Relaxed structures: CdSe

The crystal structure of CdSe was changed from rocksalt to Pnma, wurtzite or NiAs type. The composition was held, and the atoms and the lattice relaxed within each structure's symmetry.

CdSe (Fm-3m), started as rocksalt, relaxed in PBE+D3(BJ):
{"group": "Fm-3m", "cell": {"a": 5.653}, "sites": [["Cd", "4a", 0, 0, 0], ["Se", "4b", 0, 0, 0.5]]}

CdSe (P63mc), relaxed in PBE+D3(BJ):
{"group": "P6_3mc", "cell": {"a": 4.321, "c": 7.063}, "sites": [["Cd", "2b", "1/3", "2/3", 0.0004], ["Se", "2b", "1/3", "2/3", 0.3756]]}

CdSe (P63/mmc), relaxed in PBE+D3(BJ):
{"group": "P6_3/mmc", "cell": {"a": 3.996, "c": 6.625}, "sites": [["Cd", "2a", 0, 0, 0], ["Se", "2c", "1/3", "2/3", 0.25]]}
